Relaxed structures from a DFT study of Fe on Ga's site in GaSb (F-43m)

They can include metastable forms and reference structures, such as a clean host or a free molecule. Learned potentials proposed many of the starting structures, and made any amorphous part.

A periodic cell (GaSb), relaxed in r2SCAN+rVV10:
{"group": "F-43m", "cell": {"a": 6.105}, "sites": [["Ga", "4c", 0.25, 0.25, 0.25], ["Sb", "4a", 0, 0, 0]]}

A periodic cell (1 Fe, 26 Ga and 27 Sb atoms, charge -1, net moment 4 μB), relaxed in r2SCAN+rVV10:
54
Lattice="9.157 0 -9.157 0 9.157 -9.157 9.157 9.157 0" pbc="T T T"
Ga 12.18 12.184 -18.287
Ga 15.253 15.263 -18.277
Sb 10.604 10.628 -16.86
Sb 13.714 13.719 -16.792
Sb 16.782 16.808 -16.804
Ga 12.186 9.208 -15.287
Ga 9.177 12.193 -15.279
Ga 15.255 12.213 -15.259
Ga 12.206 15.252 -15.26
Ga 18.292 15.277 -15.27
Ga 15.261 18.31 -15.261
Sb 10.688 7.638 -13.747
Sb 7.629 10.691 -13.734
Sb 13.734 10.684 -13.737
Sb 10.675 13.73 -13.739
Sb 16.791 13.732 -13.734
Sb 13.735 16.78 -13.736
Ga 12.215 6.122 -12.203
Ga 3.057 9.154 -12.208
Ga 9.16 9.155 -12.215
Ga 15.284 9.211 -12.183
Ga 6.114 12.223 -12.198
Ga 12.215 12.214 -12.213
Ga 18.299 12.199 -12.195
Ga 9.186 15.278 -12.194
Ga 15.264 15.253 -12.207
Sb 10.688 4.579 -10.687
Sb 7.633 7.632 -10.682
Sb 13.751 7.641 -10.681
Sb 4.577 10.691 -10.681
Sb 10.683 10.686 -10.683
Sb 13.749 13.723 -10.679
Sb 7.633 13.757 -10.673
Sb 10.693 16.813 -10.662
Sb 16.86 10.644 -10.621
Ga 9.156 6.093 -9.155
Ga 6.099 9.154 -9.155
Ga 12.215 9.155 -9.155
Ga 9.159 12.216 -9.155
Ga 15.287 12.191 -9.182
Ga 12.219 15.266 -9.184
Fe 9.146 18.231 -9.164
Sb 7.624 4.578 -7.624
Sb 4.568 7.638 -7.626
Sb 10.68 7.632 -7.631
Sb 7.631 10.685 -7.631
Sb 13.739 10.691 -7.633
Sb 10.683 13.755 -7.636
Ga 3.05 3.064 -6.111
Ga 6.107 6.121 -6.1
Ga 9.155 9.154 -6.096
Sb 4.579 4.586 -4.576
Sb 7.629 7.64 -4.559
Sb 10.686 10.691 -4.579

A periodic cell (1 Fe, 26 Ga and 27 Sb atoms, charge +1, net moment 4 μB), relaxed in r2SCAN+rVV10:
54
Lattice="9.157 0 -9.157 0 9.157 -9.157 9.157 9.157 0" pbc="T T T"
Sb 10.609 10.613 -16.861
Sb 13.715 13.716 -16.782
Sb 16.773 16.772 -16.774
Ga 12.196 9.195 -15.272
Ga 15.262 12.219 -15.262
Ga 9.158 6.108 -15.244
Sb 10.692 13.723 -13.751
Sb 10.687 7.633 -13.734
Sb 7.641 10.681 -13.728
Sb 13.733 10.69 -13.739
Sb 16.78 13.722 -13.719
Sb 13.733 16.773 -13.735
Ga 9.159 3.055 -12.196
Ga 6.111 6.119 -12.201
Ga 12.221 6.121 -12.211
Ga 9.162 9.156 -12.202
Ga 15.27 9.199 -12.199
Ga 12.208 12.219 -12.208
Sb 10.687 4.579 -10.686
Sb 7.636 7.63 -10.677
Sb 13.738 7.638 -10.683
Sb 4.59 10.687 -10.679
Sb 10.684 10.685 -10.683
Sb 7.635 13.738 -10.677
Sb 13.745 13.727 -10.691
Sb 10.701 16.777 -10.692
Sb 16.845 10.633 -10.62
Ga 12.195 3.048 -9.158
Ga 6.111 3.059 -9.153
Ga 9.156 6.102 -9.154
Ga 15.246 6.104 -9.154
Ga 6.11 9.161 -9.154
Ga 12.204 9.159 -9.159
Ga 9.158 12.214 -9.155
Fe 9.146 18.224 -9.165
Ga 3.068 6.112 -9.146
Sb 7.627 4.576 -7.625
Sb 4.584 7.637 -7.623
Sb 10.677 7.631 -7.635
Sb 7.63 10.685 -7.631
Sb 13.728 10.682 -7.636
Sb 10.68 13.735 -7.631
Ga 6.099 0.04 -6.094
Ga 3.053 3.071 -6.106
Ga 9.163 3.052 -6.117
Ga 6.104 6.122 -6.092
Ga 12.204 6.117 -6.112
Ga 9.154 9.162 -6.107
Sb 4.58 4.574 -4.578
Sb 7.631 7.64 -4.573
Sb 10.679 10.685 -4.584
Ga 3.064 0.044 -3.059
Ga 6.115 3.074 -3.052
Ga 9.162 6.109 -3.065

A periodic cell (1 Fe, 26 Ga and 27 Sb atoms, charge -3, net moment 2 μB), relaxed in r2SCAN+rVV10:
54
Lattice="9.157 0 -9.157 0 9.157 -9.157 9.157 9.157 0" pbc="T T T"
Ga 12.197 12.175 -18.257
Ga 15.32 15.305 -18.217
Sb 16.929 16.946 -16.938
Sb 10.633 10.616 -16.832
Sb 13.735 13.734 -16.787
Ga 12.188 9.182 -15.282
Ga 9.207 12.175 -15.27
Ga 12.22 15.242 -15.251
Ga 18.216 15.308 -15.325
Ga 15.305 18.234 -15.312
Ga 15.243 12.207 -15.241
Sb 10.673 7.609 -13.766
Sb 7.612 10.681 -13.752
Sb 13.732 10.65 -13.738
Sb 10.684 13.733 -13.737
Sb 16.791 13.735 -13.731
Sb 13.736 16.796 -13.735
Ga 12.198 6.111 -12.196
Ga 9.162 9.153 -12.232
Ga 15.287 9.194 -12.184
Ga 6.121 12.214 -12.19
Ga 12.229 12.208 -12.227
Ga 18.25 12.16 -12.188
Ga 15.252 15.245 -12.217
Ga 9.253 15.302 -12.151
Ga 12.16 18.234 -12.165
Sb 10.681 4.543 -10.687
Sb 7.631 7.63 -10.683
Sb 13.767 7.612 -10.676
Sb 4.559 10.682 -10.697
Sb 10.684 10.683 -10.684
Sb 13.738 13.736 -10.676
Sb 7.631 13.779 -10.681
Sb 16.861 10.579 -10.611
Sb 10.532 16.944 -10.546
Ga 12.145 15.31 -9.253
Ga 9.157 6.077 -9.155
Ga 6.083 9.153 -9.152
Ga 12.232 9.151 -9.161
Ga 9.159 12.235 -9.155
Ga 15.282 12.16 -9.222
Fe 9.178 0.113 -9.138
Sb 7.624 4.543 -7.632
Sb 4.549 7.61 -7.639
Sb 10.683 7.628 -7.63
Sb 7.63 10.683 -7.63
Sb 13.752 10.686 -7.619
Sb 10.684 13.78 -7.63
Ga 6.118 6.111 -6.114
Ga 9.153 9.152 -6.08
Ga 12.194 12.214 -6.12
Sb 4.578 4.582 -4.578
Sb 10.696 10.686 -4.562
Sb 7.638 7.612 -4.545

A periodic cell (1 Fe, 26 Ga and 27 Sb atoms, charge -2, net moment 3 μB), relaxed in r2SCAN+rVV10:
54
Lattice="9.157 0 -9.157 0 9.157 -9.157 9.157 9.157 0" pbc="T T T"
Ga 12.185 12.179 -18.271
Ga 15.288 15.285 -18.253
Sb 10.603 10.616 -16.868
Sb 13.728 13.73 -16.795
Sb 16.847 16.858 -16.84
Ga 12.179 9.212 -15.293
Ga 9.199 12.18 -15.286
Ga 15.252 12.212 -15.253
Ga 12.213 15.249 -15.257
Ga 18.26 15.282 -15.282
Ga 15.279 18.272 -15.278
Sb 10.685 7.63 -13.757
Sb 7.623 10.69 -13.746
Sb 13.734 10.672 -13.737
Sb 10.675 13.729 -13.743
Sb 16.793 13.73 -13.73
Sb 13.735 16.786 -13.735
Ga 12.209 6.122 -12.201
Ga 9.159 9.154 -12.226
Ga 15.292 9.217 -12.176
Ga 6.117 12.218 -12.196
Ga 12.218 12.212 -12.219
Ga 18.272 12.183 -12.184
Ga 15.258 15.25 -12.212
Ga 9.217 15.283 -12.184
Ga 12.193 18.272 -12.191
Sb 10.69 4.567 -10.689
Sb 7.631 7.631 -10.683
Sb 13.76 7.633 -10.68
Sb 4.569 10.689 -10.689
Sb 10.683 10.683 -10.683
Sb 13.74 13.73 -10.677
Sb 7.634 13.766 -10.679
Sb 16.866 10.621 -10.604
Sb 10.627 16.858 -10.625
Ga 9.157 6.086 -9.156
Ga 6.089 9.153 -9.155
Ga 12.226 9.155 -9.156
Ga 9.158 12.223 -9.156
Ga 15.285 12.183 -9.198
Ga 12.187 15.284 -9.212
Fe 9.154 18.281 -9.159
Sb 7.623 4.567 -7.623
Sb 4.557 7.629 -7.629
Sb 10.681 7.632 -7.632
Sb 7.631 10.682 -7.63
Sb 13.745 10.692 -7.624
Sb 10.681 13.764 -7.633
Ga 6.112 6.122 -6.104
Ga 9.157 9.154 -6.085
Ga 12.2 12.218 -6.113
Sb 4.579 4.587 -4.577
Sb 7.631 7.633 -4.55
Sb 10.69 10.691 -4.566

A periodic cell (1 Fe, 26 Ga and 27 Sb atoms, net moment 1 μB), relaxed in r2SCAN+rVV10 with forces of up to 0.20 eV/Å left:
54
Lattice="9.157 0 -9.157 0 9.157 -9.157 9.157 9.157 0" pbc="T T T"
Ga 12.194 12.177 -18.283
Sb 16.841 16.875 -16.852
Sb 10.624 10.544 -16.84
Sb 13.735 13.735 -16.786
Ga 9.146 6.146 -15.272
Ga 9.19 12.179 -15.275
Ga 12.223 9.186 -15.248
Sb 10.691 7.633 -13.732
Sb 7.633 10.689 -13.73
Sb 13.734 10.705 -13.735
Sb 10.685 13.735 -13.734
Sb 16.784 13.733 -13.735
Sb 13.736 16.775 -13.735
Ga 6.107 6.103 -12.203
Ga 12.203 6.1 -12.202
Ga 9.158 9.155 -12.207
Ga 15.242 9.18 -12.228
Ga 12.205 12.218 -12.203
Ga 18.297 12.181 -12.189
Sb 10.681 4.547 -10.674
Sb 7.636 7.627 -10.678
Sb 13.729 7.631 -10.689
Sb 4.584 10.688 -10.68
Sb 10.68 10.685 -10.68
Sb 13.737 13.731 -10.681
Sb 7.636 13.761 -10.678
Sb 16.841 10.531 -10.637
Sb 10.616 16.877 -10.631
Ga 3.037 6.148 -9.163
Ga 9.158 6.088 -9.155
Ga 6.108 9.155 -9.156
Ga 12.207 9.155 -9.158
Ga 9.155 12.221 -9.158
Ga 15.285 12.175 -9.169
Fe 9.154 18.303 -9.158
Ga 15.273 6.141 -9.142
Sb 7.64 4.547 -7.632
Sb 4.583 7.633 -7.622
Sb 10.678 7.626 -7.634
Sb 7.633 10.685 -7.633
Sb 13.728 10.686 -7.631
Sb 10.677 13.757 -7.636
Ga 6.108 0.022 -6.103
Ga 3.046 3.077 -6.109
Ga 6.113 6.1 -6.109
Ga 12.209 6.103 -6.106
Ga 9.156 9.155 -6.105
Ga 6.108 12.217 -6.109
Sb 4.579 4.579 -4.577
Sb 7.624 7.631 -4.582
Sb 10.682 10.687 -4.584
Ga 3.054 0.022 -3.049
Ga 6.115 3.075 -3.042
Ga 9.175 6.14 -3.043

A periodic cell (1 Fe, 26 Ga and 27 Sb atoms, net moment 3 μB), relaxed in r2SCAN+rVV10:
54
Lattice="9.157 0 -9.157 0 9.157 -9.157 9.157 9.157 0" pbc="T T T"
Ga 12.184 12.197 -18.285
Ga 15.256 15.264 -18.295
Sb 10.605 10.609 -16.861
Sb 13.718 13.726 -16.786
Sb 16.803 16.784 -16.811
Ga 9.156 6.118 -15.257
Ga 12.188 9.212 -15.28
Ga 9.177 12.204 -15.278
Ga 15.255 12.219 -15.261
Sb 10.694 7.635 -13.738
Sb 7.636 10.687 -13.735
Sb 13.733 10.686 -13.737
Sb 10.681 13.731 -13.74
Sb 16.786 13.732 -13.733
Sb 13.734 16.783 -13.736
Ga 9.143 3.057 -12.197
Ga 6.107 6.113 -12.209
Ga 12.22 6.123 -12.201
Ga 9.162 9.157 -12.21
Ga 15.279 9.214 -12.192
Ga 12.213 12.219 -12.211
Ga 9.168 15.276 -12.204
Sb 10.69 4.574 -10.685
Sb 7.634 7.631 -10.68
Sb 13.751 7.64 -10.684
Sb 4.575 10.686 -10.674
Sb 10.685 10.685 -10.684
Sb 7.63 13.736 -10.682
Sb 13.748 13.728 -10.686
Sb 10.676 16.788 -10.652
Sb 16.858 10.625 -10.624
Ga 3.061 6.108 -9.166
Ga 9.156 6.096 -9.155
Ga 6.101 9.155 -9.152
Ga 12.213 9.157 -9.158
Ga 9.158 12.215 -9.155
Ga 15.284 12.203 -9.183
Fe 9.144 18.239 -9.166
Sb 7.624 4.571 -7.625
Sb 4.568 7.637 -7.623
Sb 10.678 7.631 -7.633
Sb 7.629 10.684 -7.629
Sb 13.741 10.685 -7.638
Sb 10.686 13.734 -7.628
Ga 6.117 0.018 -6.114
Ga 3.057 3.063 -6.102
Ga 6.104 6.122 -6.102
Ga 12.206 6.111 -6.103
Ga 9.152 9.156 -6.1
Sb 4.58 4.58 -4.576
Sb 7.624 7.637 -4.567
Sb 10.679 10.687 -4.579
Ga 3.044 0.02 -3.041
Ga 6.106 3.063 -3.049

A periodic cell (1 Fe, 26 Ga and 27 Sb atoms, net moment 5 μB), relaxed in r2SCAN+rVV10:
54
Lattice="9.157 0 -9.157 0 9.157 -9.157 9.157 9.157 0" pbc="T T T"
Sb 10.615 10.63 -16.859
Sb 13.718 13.721 -16.786
Sb 16.772 16.79 -16.77
Ga 12.195 9.188 -15.275
Ga 9.155 6.107 -15.248
Sb 10.684 13.723 -13.75
Sb 10.687 7.639 -13.735
Sb 7.632 10.69 -13.729
Sb 13.732 10.69 -13.739
Sb 16.784 13.727 -13.725
Sb 13.735 16.776 -13.735
Ga 9.158 3.048 -12.198
Ga 6.111 6.106 -12.202
Ga 12.219 6.119 -12.208
Ga 9.158 9.156 -12.207
Ga 15.272 9.193 -12.198
Ga 12.207 12.211 -12.209
Sb 10.686 4.584 -10.687
Sb 7.634 7.634 -10.68
Sb 13.742 7.644 -10.681
Sb 4.588 10.69 -10.684
Sb 10.682 10.685 -10.682
Sb 7.64 13.749 -10.673
Sb 13.745 13.726 -10.687
Sb 10.702 16.791 -10.694
Sb 16.84 10.652 -10.624
Ga 6.113 3.049 -9.15
Ga 3.066 6.106 -9.156
Ga 9.158 6.1 -9.156
Ga 6.106 9.155 -9.155
Ga 12.208 9.156 -9.156
Ga 9.159 12.207 -9.155
Fe 9.145 18.228 -9.167
Ga 15.25 6.104 -9.147
Sb 7.628 4.585 -7.626
Sb 4.58 7.639 -7.625
Sb 10.679 7.633 -7.633
Sb 7.631 10.685 -7.631
Sb 13.727 10.689 -7.63
Sb 10.678 13.745 -7.635
Ga 6.094 0.022 -6.09
Ga 9.16 3.04 -6.12
Ga 3.051 3.07 -6.104
Ga 6.106 6.118 -6.093
Ga 12.204 6.103 -6.109
Ga 9.157 9.156 -6.105
Ga 6.105 12.211 -6.105
Sb 4.58 4.584 -4.575
Sb 7.632 7.644 -4.57
Sb 10.682 10.689 -4.584
Ga 3.066 0.022 -3.062
Ga 9.168 6.106 -3.062
Ga 6.115 3.072 -3.045
Ga 3.038 3.04 -0.001

A periodic cell (1 Fe, 63 Ga and 64 Sb atoms, charge -1, net moment 4 μB), relaxed in r2SCAN+rVV10:
128
Lattice="-12.2093 0 12.2093 0 12.2093 12.2093 -12.2093 12.2093 0" pbc="T T T"
Sb -4.578 4.58 4.578
Sb -7.631 7.633 4.577
Sb -10.683 10.689 4.562
Sb -13.738 13.738 4.566
Ga -6.104 0.001 6.104
Ga -9.161 3.051 6.109
Ga -3.048 3.05 6.099
Ga -12.211 6.104 6.106
Ga -6.104 6.108 6.105
Ga 0.001 6.105 6.105
Ga -9.164 9.168 6.095
Ga -12.211 12.211 6.091
Ga -6.105 12.21 6.104
Sb -7.63 4.58 7.631
Sb -10.679 7.632 7.627
Sb -4.577 7.633 7.631
Sb -13.734 10.685 7.626
Sb -7.63 10.681 7.63
Sb -16.789 13.74 7.63
Sb -10.685 13.734 7.626
Sb -13.739 16.791 7.632
Ga -6.11 3.05 9.162
Ga -9.163 6.102 9.162
Ga -12.21 9.157 9.153
Ga -6.096 9.168 9.163
Ga -15.264 12.209 9.154
Ga -9.155 12.213 9.154
Ga -12.207 15.265 9.154
Ga -15.253 18.327 9.165
Sb -10.685 4.567 10.682
Sb -13.734 7.631 10.683
Sb -7.628 7.632 10.678
Sb -16.791 10.685 10.683
Sb -10.681 10.683 10.681
Sb -4.565 10.692 10.682
Sb -19.852 13.734 10.679
Sb -13.736 13.737 10.681
Sb -7.627 13.735 10.684
Sb -16.787 16.791 10.679
Sb -10.683 16.791 10.683
Sb -13.73 19.86 10.686
Ga -18.313 6.105 12.207
Ga -12.209 6.097 12.21
Ga -6.106 6.104 12.211
Ga -15.265 9.157 12.208
Ga -9.154 9.157 12.21
Ga -18.324 12.211 12.208
Ga -12.21 12.211 12.21
Ga -6.094 12.212 12.211
Ga -21.384 15.244 12.233
Ga -15.264 15.265 12.211
Ga -9.155 15.265 12.208
Ga -12.208 18.326 12.21
Ga -15.252 21.385 12.235
Fe -12.209 24.405 12.214
Sb -13.734 4.567 13.735
Sb -16.789 7.632 13.74
Sb -10.684 7.631 13.735
Sb -19.853 10.691 13.736
Sb -13.736 10.683 13.737
Sb -7.627 10.685 13.735
Sb -22.926 13.696 13.702
Sb -16.79 13.734 13.734
Sb -10.681 13.737 13.737
Sb -4.565 13.735 13.737
Sb -19.843 16.784 13.732
Sb -13.734 16.791 13.735
Sb -7.631 16.79 13.739
Sb -16.787 19.842 13.733
Sb -10.687 19.861 13.732
Sb -13.713 22.93 13.71
Ga -24.39 15.245 15.246
Ga -12.241 21.387 15.248
Ga -15.256 6.101 15.256
Ga -18.322 9.168 15.255
Ga -12.208 9.157 15.266
Ga -21.378 12.248 15.251
Ga -15.263 12.213 15.265
Ga -9.155 12.209 15.265
Ga -18.317 15.262 15.265
Ga -12.211 15.264 15.265
Ga -6.099 15.259 15.256
Ga -21.366 18.312 15.264
Ga -15.263 18.317 15.265
Ga -9.165 18.327 15.253
Ga -18.311 21.368 15.266
Ga -15.254 24.392 15.255
Sb -13.74 7.632 16.79
Sb -16.787 10.681 16.789
Sb -10.683 10.685 16.793
Sb -19.835 13.731 16.793
Sb -13.733 13.734 16.793
Sb -7.629 13.74 16.788
Sb -22.896 16.786 16.789
Sb -16.787 16.787 16.787
Sb -10.679 16.791 16.786
Sb -19.842 19.842 16.788
Sb -13.73 19.841 16.788
Sb -16.792 22.9 16.793
Ga -15.254 9.168 18.324
Ga -12.208 12.211 18.329
Ga -21.364 15.262 18.311
Ga -15.264 15.262 18.318
Ga -18.314 18.315 18.315
Ga -21.365 21.368 18.32
Ga -15.264 21.368 18.309
Sb -16.793 13.731 19.833
Sb -19.841 16.788 19.841
Sb -13.731 16.785 19.84
Sb -22.898 19.843 19.84
Sb -16.786 19.843 19.84
Sb -19.835 22.9 19.834
Sb -13.735 10.689 19.856
Sb -10.68 13.738 19.852
Ga -15.25 12.248 21.377
Ga -12.239 15.242 21.384
Ga -18.31 15.262 21.363
Ga -21.365 18.319 21.363
Ga -15.262 18.312 21.364
Ga -24.387 21.389 21.381
Ga -18.318 21.368 21.362
Ga -21.374 24.392 21.372
Sb -13.699 13.688 22.926
Sb -16.785 16.784 22.896
Sb -19.841 19.843 22.896
Sb -22.916 22.935 22.92
Ga -15.241 15.241 24.391
Ga -21.378 21.388 24.391

A periodic cell (64 Ga and 64 Sb atoms), relaxed in r2SCAN+rVV10:
128
Lattice="-12.2093 0 12.2093 0 12.2093 12.2093 -12.2093 12.2093 0" pbc="T T T"
Ga 0 0.001 0
Ga -3.053 3.053 0
Ga -6.105 6.105 0
Ga -9.157 9.157 0
Ga -3.052 0 3.052
Ga -6.105 3.053 3.053
Ga 0 3.053 3.053
Ga -9.157 6.105 3.053
Ga -3.053 6.105 3.053
Ga -12.21 9.157 3.052
Ga -6.105 9.157 3.053
Ga -9.157 12.21 3.053
Sb -4.578 4.578 4.578
Sb -7.63 7.63 4.578
Sb -10.683 10.683 4.578
Sb -13.735 13.735 4.578
Ga -6.105 0 6.105
Ga -9.157 3.053 6.105
Ga -3.052 3.052 6.105
Ga -12.21 6.105 6.105
Ga -6.104 6.105 6.105
Ga 0 6.105 6.105
Ga -15.262 9.157 6.105
Ga -9.157 9.157 6.105
Ga -3.053 9.157 6.105
Ga -12.21 12.21 6.105
Ga -6.105 12.21 6.105
Ga -9.157 15.262 6.105
Sb -7.63 4.578 7.631
Sb -10.683 7.63 7.631
Sb -4.578 7.631 7.631
Sb -13.735 10.683 7.631
Sb -7.63 10.683 7.63
Sb -16.788 13.735 7.631
Sb -10.683 13.735 7.631
Sb -13.735 16.788 7.63
Ga -9.157 0 9.157
Ga -12.209 3.052 9.157
Ga -6.105 3.053 9.157
Ga -15.262 6.105 9.157
Ga -9.157 6.105 9.157
Ga -3.052 6.105 9.157
Ga -18.314 9.157 9.157
Ga -12.209 9.157 9.157
Ga -6.105 9.157 9.157
Ga 0 9.157 9.157
Ga -15.262 12.21 9.157
Ga -9.157 12.21 9.157
Ga -3.053 12.21 9.157
Ga -12.21 15.262 9.157
Ga -6.105 15.262 9.157
Ga -9.157 18.314 9.157
Sb -10.683 4.578 10.683
Sb -13.735 7.63 10.683
Sb -7.63 7.631 10.683
Sb -16.788 10.683 10.683
Sb -10.683 10.683 10.683
Sb -4.578 10.683 10.683
Sb -19.84 13.735 10.683
Sb -13.735 13.735 10.683
Sb -7.63 13.735 10.683
Sb -16.788 16.788 10.683
Sb -10.683 16.787 10.683
Sb -13.735 19.84 10.683
Ga -9.157 3.053 12.21
Ga -12.21 6.105 12.21
Ga -6.105 6.105 12.21
Ga -15.262 9.157 12.21
Ga -9.157 9.157 12.21
Ga -3.053 9.157 12.21
Ga -18.314 12.21 12.21
Ga -12.21 12.21 12.21
Ga -6.104 12.209 12.21
Ga -15.262 15.262 12.21
Ga -9.157 15.262 12.21
Ga -12.21 18.314 12.21
Sb -13.735 4.578 13.735
Sb -16.788 7.631 13.735
Sb -10.683 7.63 13.735
Sb -19.84 10.683 13.735
Sb -13.735 10.683 13.735
Sb -7.631 10.683 13.735
Sb -22.892 13.735 13.736
Sb -16.788 13.735 13.735
Sb -10.683 13.735 13.736
Sb -4.578 13.735 13.736
Sb -19.84 16.788 13.735
Sb -13.736 16.788 13.735
Sb -7.63 16.788 13.736
Sb -16.788 19.84 13.735
Sb -10.683 19.84 13.735
Sb -13.735 22.892 13.735
Ga -9.157 6.105 15.262
Ga -12.209 9.157 15.262
Ga -6.105 9.157 15.262
Ga -15.262 12.21 15.262
Ga -9.157 12.209 15.262
Ga -18.314 15.262 15.262
Ga -12.21 15.262 15.262
Ga -15.262 18.314 15.262
Sb -13.735 7.631 16.787
Sb -16.788 10.683 16.788
Sb -10.683 10.683 16.788
Sb -19.84 13.735 16.788
Sb -13.735 13.735 16.788
Sb -7.631 13.735 16.787
Sb -22.892 16.788 16.788
Sb -16.788 16.788 16.788
Sb -10.683 16.788 16.788
Sb -19.84 19.84 16.787
Sb -13.735 19.84 16.788
Sb -16.788 22.892 16.788
Ga -9.157 9.157 18.314
Ga -12.21 12.21 18.314
Ga -15.262 15.262 18.314
Ga -18.314 18.314 18.314
Sb -13.736 10.683 19.84
Sb -16.788 13.735 19.84
Sb -10.683 13.735 19.84
Sb -19.84 16.788 19.84
Sb -13.735 16.788 19.84
Sb -22.892 19.84 19.84
Sb -16.788 19.84 19.84
Sb -19.84 22.892 19.84
Sb -13.736 13.735 22.892
Sb -16.788 16.788 22.892
Sb -19.84 19.84 22.892
Sb -22.893 22.892 22.893

A periodic cell (1 Fe, 63 Ga and 64 Sb atoms, charge -2, net moment 3 μB), relaxed in r2SCAN+rVV10:
128
Lattice="-12.2093 0 12.2093 0 12.2093 12.2093 -12.2093 12.2093 0" pbc="T T T"
Fe 0 0.002 0.002
Sb -4.576 4.579 4.577
Sb -7.632 7.635 4.577
Sb -10.684 10.689 4.554
Sb -13.734 13.738 4.554
Ga -6.104 6.108 6.105
Ga -9.169 9.173 6.093
Ga -12.21 12.212 6.084
Ga -15.25 15.253 6.095
Sb -7.632 4.58 7.632
Sb -10.679 7.631 7.628
Sb -4.576 7.635 7.632
Sb -13.734 10.685 7.624
Sb -7.629 10.681 7.629
Sb -16.789 13.74 7.628
Sb -10.684 13.735 7.625
Sb -13.739 16.792 7.629
Ga -9.168 6.098 9.169
Ga -12.213 9.155 9.153
Ga -6.092 9.173 9.17
Ga -15.265 12.207 9.153
Ga -9.153 12.214 9.153
Ga -18.323 15.253 9.168
Ga -12.206 15.267 9.153
Ga -15.249 18.329 9.17
Sb -10.684 4.559 10.685
Sb -13.734 7.627 10.684
Sb -7.627 7.631 10.679
Sb -16.794 10.685 10.684
Sb -10.681 10.682 10.681
Sb -4.553 10.688 10.685
Sb -19.862 13.738 10.684
Sb -13.737 13.739 10.681
Sb -7.625 13.735 10.685
Sb -16.788 16.792 10.68
Sb -10.685 16.796 10.685
Sb -13.734 19.87 10.685
Ga -12.209 6.087 12.21
Ga -15.266 9.155 12.206
Ga -9.153 9.155 12.213
Ga -18.334 12.211 12.209
Ga -12.209 12.211 12.21
Ga -6.083 12.213 12.211
Ga -15.265 15.267 12.213
Ga -9.153 15.268 12.206
Ga -18.313 18.316 12.219
Ga -12.209 18.339 12.21
Ga -21.394 15.238 12.258
Ga -15.235 21.398 12.262
Sb -13.734 4.558 13.734
Sb -16.79 7.631 13.739
Sb -10.683 7.627 13.735
Sb -19.864 10.688 13.734
Sb -13.737 10.682 13.738
Sb -7.623 10.686 13.735
Sb -22.954 13.676 13.672
Sb -16.793 13.735 13.734
Sb -10.681 13.739 13.737
Sb -4.554 13.738 13.736
Sb -19.839 16.787 13.729
Sb -13.733 16.796 13.734
Sb -7.629 16.792 13.739
Sb -16.785 19.842 13.729
Sb -10.684 19.869 13.734
Sb -13.671 22.959 13.673
Ga -18.326 9.172 15.25
Ga -21.394 12.263 15.234
Ga -24.37 15.237 15.233
Ga -9.169 18.329 15.249
Ga -12.26 21.397 15.235
Ga -15.234 24.372 15.234
Ga -15.25 6.097 15.25
Ga -12.206 9.155 15.267
Ga -15.265 12.214 15.266
Ga -9.153 12.207 15.266
Ga -18.32 15.265 15.266
Ga -12.213 15.267 15.266
Ga -6.095 15.254 15.251
Ga -21.363 18.307 15.266
Ga -15.266 18.32 15.267
Ga -18.307 21.363 15.266
Sb -13.739 7.631 16.791
Sb -16.789 10.681 16.79
Sb -10.684 10.686 16.795
Sb -19.84 13.73 16.788
Sb -13.733 13.735 16.794
Sb -7.628 13.74 16.79
Sb -22.899 16.787 16.788
Sb -16.787 16.787 16.788
Sb -10.679 16.792 16.789
Sb -19.842 19.842 16.787
Sb -13.729 19.842 16.786
Sb -16.785 22.901 16.786
Ga -15.249 9.172 18.327
Ga -18.314 12.219 18.315
Ga -12.208 12.212 18.338
Ga -21.362 15.266 18.308
Ga -15.265 15.265 18.32
Ga -9.167 15.254 18.324
Ga -24.41 18.316 18.315
Ga -18.314 18.315 18.314
Ga -12.218 18.316 18.314
Ga -21.363 21.363 18.322
Ga -15.266 21.363 18.307
Ga -18.314 24.411 18.314
Sb -16.787 13.731 19.84
Sb -19.84 16.787 19.841
Sb -13.729 16.788 19.839
Sb -22.899 19.842 19.844
Sb -16.786 19.842 19.842
Sb -19.842 22.901 19.842
Sb -13.734 10.688 19.867
Sb -10.682 13.739 19.864
Ga -15.234 12.264 21.396
Ga -12.257 15.239 21.394
Ga -18.308 15.266 21.363
Ga -21.362 18.321 21.363
Ga -15.265 18.307 21.364
Ga -24.367 21.398 21.396
Ga -18.321 21.363 21.363
Ga -21.393 24.373 21.394
Sb -16.788 16.787 22.9
Sb -19.843 19.842 22.9
Sb -13.67 13.676 22.955
Sb -22.955 22.961 22.956
Ga -15.233 15.236 24.37
Ga -18.314 18.316 24.41
Ga -21.394 21.398 24.368
